Relaxed structures: Bi2SbSe3

In Bi2SbSe3, one Sb atom in 4 was replaced by Ge, As or Pb. All runs used one cell of 24 atoms, in which the atoms and the lattice relaxed.

Bi2SbSe3 (P-3m1), relaxed in r2SCAN (VASP):
{"group": "P-3m1", "cell": {"a": 4.549, "c": 9.122}, "sites": [["Bi", "2d", "1/3", "2/3", 0.3263], ["Sb", "1a", 0, 0, 0], ["Se", "1b", 0, 0, 0.5], ["Se", "2d", "1/3", "2/3", 0.8391]]}

Bi2SbSe3 (P-3m1), relaxed in PBEsol (VASP):
{"group": "P-3m1", "cell": {"a": 4.515, "c": 8.943}, "sites": [["Bi", "2d", "1/3", "2/3", 0.3269], ["Sb", "1a", 0, 0, 0], ["Se", "1b", 0, 0, 0.5], ["Se", "2d", "1/3", "2/3", 0.8399]]}

Ge substituting for Sb in Bi2SbSe3 (P-3m1), 1 in 4, relaxed in r2SCAN (VASP):
{"group": "P-3m1", "cell": {"a": 9.043, "c": 9.14}, "sites": [["Bi", "2d", "1/3", "2/3", 0.3215], ["Bi", "6i", 0.1661, 0.3322, 0.6752], ["Ge", "1a", 0, 0, 0], ["Sb", "3e", 0, 0.5, 0], ["Se", "1b", 0, 0, 0.5], ["Se", "2d", "1/3", "2/3", 0.8427], ["Se", "3f", 0, 0.5, 0.5], ["Se", "6i", 0.1608, 0.3216, 0.1598]]}

Ge substituting for Sb in Bi2SbSe3 (P-3m1), 1 in 4, relaxed in PBEsol (VASP):
{"group": "P-3m1", "cell": {"a": 8.969, "c": 8.979}, "sites": [["Bi", "2d", "1/3", "2/3", 0.32], ["Bi", "6i", 0.1663, 0.3327, 0.6742], ["Ge", "1a", 0, 0, 0], ["Sb", "3e", 0, 0.5, 0], ["Se", "1b", 0, 0, 0.5], ["Se", "2d", "1/3", "2/3", 0.8423], ["Se", "3f", 0, 0.5, 0.5], ["Se", "6i", 0.1613, 0.3227, 0.1581]]}

Pb substituting for Sb in Bi2SbSe3 (P-3m1), 1 in 4, relaxed in r2SCAN (VASP):
{"group": "P-3m1", "cell": {"a": 9.104, "c": 9.21}, "sites": [["Bi", "2d", "1/3", "2/3", 0.3385], ["Bi", "6i", 0.1674, 0.3347, 0.6744], ["Pb", "1a", 0, 0, 0], ["Sb", "3e", 0, 0.5, 0], ["Se", "1b", 0, 0, 0.5], ["Se", "2d", "1/3", "2/3", 0.8368], ["Se", "3f", 0, 0.5, 0.5], ["Se", "6i", 0.1722, 0.3444, 0.1643]]}

Pb substituting for Sb in Bi2SbSe3 (P-3m1), 1 in 4, relaxed in PBEsol (VASP):
{"group": "P-3m1", "cell": {"a": 9.032, "c": 9.043}, "sites": [["Bi", "2d", "1/3", "2/3", 0.6622], ["Bi", "6i", 0.1671, 0.3342, 0.326], ["Pb", "1a", 0, 0, 0], ["Sb", "3e", 0, 0.5, 0], ["Se", "1b", 0, 0, 0.5], ["Se", "2d", "1/3", "2/3", 0.1619], ["Se", "3f", 0, 0.5, 0.5], ["Se", "6i", 0.172, 0.344, 0.8364]]}
